Relaxed structures: TiNbMoN3

In TiNbMoN3, every Mo atom was replaced by Cr or W. Each began in the structure of TiNbMoN3, and the atoms and the lattice relaxed within its symmetry.

TiNbMoN3 (P3m1), unstable to distortion according to a learned potential, relaxed in revTPSS (VASP):
{"group": "P3m1", "cell": {"a": 3.011, "c": 7.707}, "sites": [["Mo", "1b", "1/3", "2/3", 0.3234], ["N", "1a", 0, 0, 0.4996], ["N", "1b", "1/3", "2/3", 0.8482], ["N", "1c", "2/3", "1/3", 0.1547], ["Nb", "1c", "2/3", "1/3", 0.6765], ["Ti", "1a", 0, 0, 0.9975]]}

TiNbCrN3 (P3m1), spin-polarized, unstable to distortion according to a learned potential, relaxed in revTPSS (VASP):
{"group": "P3m1", "cell": {"a": 3.023, "c": 7.341}, "sites": [["Cr", "1b", "1/3", "2/3", 0.327], ["N", "1a", 0, 0, 0.4819], ["N", "1b", "1/3", "2/3", 0.8468], ["N", "1c", "2/3", "1/3", 0.173], ["Nb", "1c", "2/3", "1/3", 0.6672], ["Ti", "1a", 0, 0, 0.004]]}

TiNbWN3 (P3m1), unstable to distortion according to a learned potential, relaxed in PBEsol (VASP):
{"group": "P3m1", "cell": {"a": 2.99, "c": 7.689}, "sites": [["N", "1a", 0, 0, 0.4962], ["N", "1b", "1/3", "2/3", 0.8488], ["N", "1c", "2/3", "1/3", 0.1566], ["Nb", "1c", "2/3", "1/3", 0.6792], ["Ti", "1a", 0, 0, 0.9955], ["W", "1b", "1/3", "2/3", 0.3237]]}

TiNbWN3 (P3m1), unstable to distortion according to a learned potential, relaxed in revTPSS (VASP):
{"group": "P3m1", "cell": {"a": 3.005, "c": 7.764}, "sites": [["N", "1a", 0, 0, 0.4965], ["N", "1b", "1/3", "2/3", 0.8493], ["N", "1c", "2/3", "1/3", 0.1555], ["Nb", "1c", "2/3", "1/3", 0.6792], ["Ti", "1a", 0, 0, 0.996], ["W", "1b", "1/3", "2/3", 0.3235]]}

TiNbCrN3 (P3m1), held on the lattice of TiNbMoN3, spin-polarized, relaxed in PBEsol (VASP):
{"group": "P3m1", "cell": {"a": 2.994, "c": 7.635}, "sites": [["Cr", "1b", "1/3", "2/3", 0.324], ["N", "1a", 0, 0, 0.4821], ["N", "1b", "1/3", "2/3", 0.8478], ["N", "1c", "2/3", "1/3", 0.1735], ["Nb", "1c", "2/3", "1/3", 0.6666], ["Ti", "1a", 0, 0, 0.006]]}

TiNbCrN3 (P3m1), held on the lattice of TiNbMoN3, spin-polarized, relaxed in revTPSS (VASP):
{"group": "P3m1", "cell": {"a": 3.011, "c": 7.707}, "sites": [["Cr", "1b", "1/3", "2/3", 0.326], ["N", "1a", 0, 0, 0.4824], ["N", "1b", "1/3", "2/3", 0.8482], ["N", "1c", "2/3", "1/3", 0.1712], ["Nb", "1c", "2/3", "1/3", 0.6685], ["Ti", "1a", 0, 0, 0.0036]]}
